Relaxed structures: GeBi4Te7

In GeBi4Te7, every Bi atom was replaced by Sc, Ga or Sb. Each began in the structure of GeBi4Te7, and the atoms and the lattice relaxed within its symmetry.

GeGa4Te7 (P-3m1), unstable to distortion according to a learned potential, relaxed in rev-vdW-DF2 (VASP):
{"group": "P-3m1", "cell": {"a": 4.1, "c": 22.2}, "sites": [["Ga", "2d", "1/3", "2/3", 0.5825], ["Ga", "2d", "1/3", "2/3", 0.8352], ["Ge", "1a", 0, 0, 0], ["Te", "1b", 0, 0, 0.5], ["Te", "2c", 0, 0, 0.2276], ["Te", "2d", "1/3", "2/3", 0.0772], ["Te", "2d", "1/3", "2/3", 0.3533]]}

GeSb4Te7 (P-3m1), relaxed in rev-vdW-DF2 (VASP):
{"group": "P-3m1", "cell": {"a": 4.303, "c": 23.737}, "sites": [["Ge", "1a", 0, 0, 0], ["Sb", "2d", "1/3", "2/3", 0.5838], ["Sb", "2d", "1/3", "2/3", 0.8444], ["Te", "1b", 0, 0, 0.5], ["Te", "2c", 0, 0, 0.2281], ["Te", "2d", "1/3", "2/3", 0.071], ["Te", "2d", "1/3", "2/3", 0.3435]]}
